Relaxed structures: KGeH3

In KGeH3, one Ge atom in 6 was replaced by Cu, Sn or Sb. All runs used one cell of 30 atoms, in which the atoms and the lattice relaxed.

KGeH3 (Pm), relaxed in HSE06:
{"group": "Pm", "cell": {"a": 4.75, "b": 7.392, "c": 5.387, "beta": 90.0}, "sites": [["Ge", "1a", 0.6823, 0, 0.4864], ["Ge", "1b", 0.3177, 0.5, 0.9861], ["H", "1a", 0.3479, 0, 0.5168], ["H", "1b", 0.6521, 0.5, 0.0164], ["H", "2c", 0.2772, 0.3454, 0.1916], ["H", "2c", 0.7228, 0.1546, 0.6919], ["K", "1a", 0.1792, 0, 0.0031], ["K", "1b", 0.8208, 0.5, 0.5029]]}

KGeH3 (started in Pm), relaxed in PBEsol:
{"group": "Pmn2_1", "cell": {"a": 6.985, "b": 4.529, "c": 5.35}, "sites": [["Ge", "2a", 0, 0.6429, 0.4861], ["H", "2a", 0, 0.2882, 0.5074], ["H", "4b", 0.1633, 0.6724, 0.6988], ["K", "2a", 0, 0.1429, 0.9981]]}

KGeH3 (started in Pm), relaxed in r2SCAN:
{"group": "Pmn2_1", "cell": {"a": 7.247, "b": 4.719, "c": 5.318}, "sites": [["Ge", "2a", 0, 0.6824, 0.4867], ["H", "2a", 0, 0.3467, 0.511], ["H", "4b", 0.1562, 0.7165, 0.6965], ["K", "2a", 0, 0.1812, 0.9985]]}

Sn substituting for Ge in KGeH3 (Pm), 1 in 6, relaxed in HSE06:
30
Lattice="7.4504 0 0 0 4.784 5.4427 0 -9.5682 5.4429" pbc="T T T"
Ge 0 -1.536 2.599
K 3.725 -0.837 2.744
H 0 -3.128 2.762
H 0 1.512 2.848
H 1.144 -6.115 3.734
H 6.306 -6.115 3.734
H 1.143 -1.349 3.709
H 6.307 -1.349 3.709
K 0 -8.766 5.446
Ge 3.725 -7.996 5.413
K 0 -3.826 5.363
Ge 3.725 -3.25 5.365
Ge 3.725 1.509 5.374
K 0 0.804 5.484
H 3.725 -6.413 5.608
H 3.725 -1.664 5.554
H 3.725 3.092 5.582
H 2.577 -8.217 6.51
H 4.873 -8.217 6.51
H 2.579 -3.462 6.465
H 4.872 -3.462 6.465
H 2.58 1.281 6.474
H 4.87 1.281 6.474
Sn 0 -6.29 8.02
Ge 0 -1.548 8.078
K 3.725 -5.567 8.241
K 3.725 -0.851 8.198
H 0 -3.135 8.264
H 1.255 -6.035 9.274
H 6.196 -6.035 9.274

Sn substituting for Ge in KGeH3 (Pm), 1 in 6, relaxed in PBEsol:
30
Lattice="7.0307 0 0 0 4.5643 5.4007 0 -9.1197 5.3928" pbc="T T T"
Ge 0 -1.637 2.577
H 0 -3.248 2.712
K 3.515 -0.634 2.7
H 0 1.135 2.734
H 1.143 -6.045 3.745
H 5.888 -6.045 3.745
H 1.141 -1.49 3.716
H 5.89 -1.49 3.716
H 1.25 3.086 3.855
H 5.781 3.086 3.855
K 0 -3.809 5.309
Ge 3.515 -2.926 5.325
Ge 3.515 1.635 5.339
K 0 -8.518 5.357
Ge 3.515 -7.458 5.352
K 0 0.633 5.409
H 3.515 -5.854 5.482
H 3.515 -1.319 5.456
H 3.515 3.239 5.476
H 2.367 -7.607 6.483
H 4.663 -7.607 6.483
H 2.372 -3.074 6.459
H 4.659 -3.074 6.459
H 2.371 1.48 6.476
H 4.659 1.48 6.476
Sn 0 -6.191 7.949
Ge 0 -1.627 8.013
K 3.515 -5.145 8.128
H 0 -3.237 8.133
K 3.515 -0.634 8.095

Sn substituting for Ge in KGeH3 (Pm), 1 in 6, relaxed in r2SCAN:
30
Lattice="7.3006 0 0 0 4.7523 5.3703 0 -9.5033 5.3692" pbc="T T T"
Ge 0 -1.531 2.564
H 0 -3.119 2.702
K 3.65 -0.839 2.681
H 0 1.472 2.76
H 1.134 -6.104 3.715
H 6.167 -6.104 3.715
H 1.132 -1.368 3.682
H 6.168 -1.368 3.682
K 0 -8.699 5.348
Ge 3.65 -7.941 5.337
K 0 -3.796 5.278
Ge 3.65 -3.226 5.296
Ge 3.65 1.51 5.307
H 3.65 -1.642 5.445
K 0 0.814 5.384
H 3.65 -6.359 5.486
H 3.65 3.091 5.466
H 2.513 -8.12 6.445
H 4.788 -8.12 6.445
H 2.515 -3.403 6.407
H 4.786 -3.403 6.407
H 2.516 1.323 6.419
H 4.785 1.323 6.419
Sn 0 -6.259 7.916
Ge 0 -1.532 7.976
K 3.65 -5.541 8.099
H 0 -3.118 8.121
K 3.65 -0.849 8.06
H 1.244 -6.058 9.193
H 6.057 -6.058 9.193

Sb substituting for Ge in KGeH3 (Pm), 1 in 6, spin-polarized, relaxed in HSE06:
30
Lattice="7.4174 0 0 0 4.7656 5.4933 0 -9.4545 5.4295" pbc="T T T"
Ge 0 -1.363 2.682
H 0 1.631 2.72
H 0 -2.955 2.799
K 3.709 -0.808 2.751
H 1.142 -6.041 3.762
H 6.276 -6.041 3.762
H 1.141 -1.204 3.795
H 6.276 -1.204 3.795
H 1.149 3.467 4.068
H 6.269 3.467 4.068
Ge 3.709 -8.028 5.288
Ge 3.709 -3.2 5.343
K 0 -8.634 5.407
K 0 -3.706 5.392
Ge 3.709 1.52 5.421
H 3.709 -6.447 5.52
H 3.709 -1.615 5.544
K 0 0.984 5.575
H 3.709 3.088 5.69
H 2.563 -8.262 6.384
H 4.854 -8.262 6.384
H 2.563 -3.423 6.441
H 4.854 -3.423 6.441
H 2.566 1.235 6.51
H 4.851 1.235 6.51
Sb 0 -6.105 8.036
Ge 0 -1.444 8.146
K 3.709 -5.642 8.191
K 3.709 -0.858 8.227
H 0 -3.04 8.27

Sb substituting for Ge in KGeH3 (Pm), 1 in 6, spin-polarized, relaxed in PBEsol:
30
Lattice="7.0531 0 0 0 4.5091 5.4564 0 -8.9525 5.3998" pbc="T T T"
H 0 -3.055 2.737
Ge 0 -1.447 2.658
K 3.527 -0.622 2.725
H 0 1.229 2.667
H 1.139 -5.933 3.755
H 5.914 -5.933 3.755
H 1.139 -1.333 3.797
H 5.914 -1.333 3.797
H 1.17 3.036 4.037
H 5.883 3.036 4.037
K 0 -8.312 5.342
Ge 3.527 -7.424 5.276
K 0 -3.685 5.329
Ge 3.527 -2.901 5.316
H 3.527 -5.817 5.421
Ge 3.527 1.638 5.408
H 3.527 -1.296 5.488
K 0 0.788 5.504
H 3.527 3.23 5.607
H 2.378 -7.553 6.415
H 4.675 -7.553 6.415
H 2.385 -3.085 6.445
H 4.668 -3.085 6.445
H 2.389 1.409 6.541
H 4.664 1.409 6.541
Sb 0 -5.974 7.972
K 3.527 -5.213 8.138
Ge 0 -1.537 8.072
K 3.527 -0.673 8.134
H 0 -3.152 8.157

Sb substituting for Ge in KGeH3 (Pm), 1 in 6, spin-polarized, relaxed in r2SCAN:
30
Lattice="7.2926 0 0 0 4.725 5.4084 0 -9.3906 5.36" pbc="T T T"
Ge 0 -1.362 2.639
H 0 -2.95 2.724
K 3.646 -0.831 2.685
H 0 1.594 2.667
H 1.131 -6.03 3.738
H 6.161 -6.03 3.738
H 1.131 -1.232 3.759
H 6.161 -1.232 3.759
H 1.149 3.421 4.021
H 6.143 3.421 4.021
Ge 3.646 -7.968 5.226
K 0 -8.554 5.317
K 0 -3.691 5.293
Ge 3.646 -3.192 5.278
Ge 3.646 1.5 5.346
H 3.646 -6.388 5.424
H 3.646 -1.608 5.438
K 0 0.976 5.454
H 3.646 3.071 5.551
H 2.511 -8.168 6.333
H 4.782 -8.168 6.333
H 2.511 -3.378 6.385
H 4.781 -3.378 6.385
H 2.514 1.267 6.45
H 4.778 1.267 6.45
Sb 0 -6.076 7.912
Ge 0 -1.442 8.028
K 3.646 -5.622 8.069
H 0 -3.034 8.119
K 3.646 -0.874 8.082
